Relaxed structures: ScTlMo2O8

The amount of P in ScTlMo2O8 was varied, by putting it in place of one O atom (1-fold site) in cells of 36 and 12 atoms. In each cell the atoms and the lattice relaxed.

P substituting for O (1-fold site) in ScTlMo2O8 (P-3m1), 4.17% P, spin-polarized, relaxed in PBEsol (VASP):
{"group": "R3", "cell": {"a": 10.062, "c": 22.292}, "sites": [["Mo", "3a", 0, 0, 0.0775], ["Mo", "3a", 0, 0, 0.4148], ["Mo", "3a", 0, 0, 0.7486], ["Mo", "9b", 0.0026, 0.3351, 0.5844], ["O", "3a", 0, 0, 0.4921], ["O", "3a", 0, 0, 0.8259], ["O", "9b", 0.0011, 0.3374, 0.5068], ["O", "9b", 0.0025, 0.8333, 0.7229], ["O", "9b", 0.0026, 0.502, 0.6111], ["O", "9b", 0.1641, 0.8298, 0.6092], ["O", "9b", 0.1655, 0.6672, 0.0559], ["O", "9b", 0.1659, 0.6687, 0.7211], ["O", "9b", 0.1672, 0.336, 0.2767], ["P", "3a", 0, 0, 0.1806], ["Sc", "9b", 0.0037, 0.6699, 0.3326], ["Tl", "9b", 0.0148, 0.6691, 0.8328]]}

P substituting for O (1-fold site) in ScTlMo2O8 (P-3m1), 12.5% P, relaxed in PBEsol (VASP):
12
Lattice="0.1746 5.0479 2.8329 -0.0239 -4.9386 2.6435 8.2385 0.1626 0.2138" pbc="T T T"
Tl 4.516 0.482 0.667
O 1.659 0.714 1.022
O 7.537 -0.846 1.857
O 1.29 3.426 2.121
P 4.422 -1.741 2.473
Mo 1.789 1.752 2.477
O 3.458 1.705 2.927
Mo 6.61 -1.524 3.186
O 7.124 -3.164 3.604
O 0.769 1.147 3.79
O 6.698 -0.422 4.62
Sc 0.177 0.083 5.426
